Relaxed structures: Na4AuCuP2

One point defect at a time was put into Na4AuCuP2: P vacancy; Au-on-P antisite. The perfect cell has 32 atoms. Its lattice was held, and the atoms relaxed.

A neutral P vacancy in Na4AuCuP2 (C2/m), 32-atom cell, spin-polarized, relaxed in PBE (Quantum ESPRESSO):
31
Lattice="-6.8838 0 5.4407 6.9809 0 5.5704 -0.0486 8.7291 -5.5055" pbc="T T T"
Cu -0.011 4.417 -2.737
Na 2.496 6.005 -1.362
Na -1.155 7.169 -1.379
Au 0.023 4.41 0.003
Na -5.971 7.168 1.218
Na 0.962 1.561 1.282
Na -2.456 2.83 1.329
P -5.026 4.388 1.448
Na -2.438 5.895 1.371
Na 4.477 5.899 1.394
P -1.593 0 1.541
P 1.906 4.341 1.513
Na 1.051 7.165 1.467
Cu 0.038 4.312 2.768
P -1.837 4.368 4.021
Na -1.106 1.56 4.126
Na 2.545 2.724 4.144
Na -4.429 2.882 4.102
P 5.096 4.361 4.086
Na -0.968 7.183 4.106
Na 5.965 1.546 4.171
Na 2.504 5.847 4.167
Au 3.556 0 5.396
Au -3.49 0 5.529
Au 0.071 4.319 5.509
P -1.475 0 6.857
Na -2.389 2.835 6.877
Na 1.1 1.564 6.972
Cu -3.215 0 8.31
Cu 3.481 0 8.274
P 1.637 0 9.566

A neutral Au-on-P antisite in Na4AuCuP2 (C2/m), 32-atom cell, relaxed in PBE (Quantum ESPRESSO):
32
Lattice="-6.8838 0 5.4407 6.9809 0 5.5704 -0.0486 8.7291 -5.5055" pbc="T T T"
Cu -0.016 4.387 -2.745
Na 2.5 5.918 -1.355
Na -1.17 7.169 -1.371
Au 0.012 4.387 -0.001
Na -2.444 2.828 1.334
Na -5.982 7.169 1.292
Na 0.95 1.561 1.356
P -5.033 4.37 1.438
Na -2.445 5.896 1.371
Na 4.488 5.901 1.399
Na 1.039 7.18 1.383
P 1.9 4.359 1.502
P -1.553 0 1.592
Cu 0.033 4.342 2.76
Au 1.387 0 3.987
P -1.843 4.375 4.014
Na -1.121 1.56 4.135
Na -4.44 2.845 4.093
P 5.089 4.354 4.078
Na -0.922 7.165 4.087
Na 6.011 1.564 4.152
Na 2.549 2.811 4.15
Na 2.492 5.884 4.158
Au -3.486 0 5.534
Au 3.709 0 5.467
Au 0.06 4.342 5.504
P -1.467 0 6.857
Na 1.088 1.549 6.889
Na -2.397 2.833 6.876
Cu -3.154 0 8.318
Cu 3.493 0 8.29
P 1.645 0 9.565
